Relaxed structures: NbC

The outermost plane of Nb on both faces of a (001) film of NbC was replaced by Cr, In or Hf. The film has 8 atoms in its cell. They relaxed, at the in-plane lattice that an earlier step gave it.

A (001) film of NbC, about 9 Å thick, relaxed in PBEsol (VASP):
8
Lattice="3.1447 0 0 0 3.1447 0 0 0 19.6661" pbc="T T F"
C 1.572 1.572 6.465
Nb 0 0 6.635
C 0 0 8.672
Nb 1.572 1.572 8.782
Nb 0 0 10.884
C 1.572 1.572 10.994
Nb 1.572 1.572 13.031
C 0 0 13.201

A (001) film of NbC, about 9 Å thick, with Cr for the outermost Nb, spin-polarized, relaxed in PBEsol (VASP):
8
Lattice="3.1447 0 0 0 3.1447 0 0 0 19.742" pbc="T T F"
C 1.572 1.572 6.625
Cr 0 0 6.792
C 0 0 8.715
Nb 1.572 1.572 8.784
Nb 0 0 10.958
C 1.572 1.572 11.027
Cr 1.572 1.572 12.95
C 0 0 13.117

A (001) film of NbC, about 9 Å thick, with In for the outermost Nb, relaxed in PBEsol (VASP):
8
Lattice="3.1447 0 0 0 3.1447 0 0 0 19.742" pbc="T T F"
In 0 0 6.198
C 1.572 1.572 6.465
Nb 1.572 1.572 8.732
C 0 0 8.756
Nb 0 0 11.01
C 1.572 1.572 10.986
C 0 0 13.277
In 1.572 1.572 13.544

A (001) film of NbC, about 9 Å thick, with Hf for the outermost Nb, relaxed in PBEsol (VASP):
8
Lattice="3.1447 0 0 0 3.1447 0 0 0 19.742" pbc="T T F"
C 1.572 1.572 6.468
Hf 0 0 6.556
C 0 0 8.743
Nb 1.572 1.572 8.784
Nb 0 0 10.958
C 1.572 1.572 10.999
Hf 1.572 1.572 13.186
C 0 0 13.274
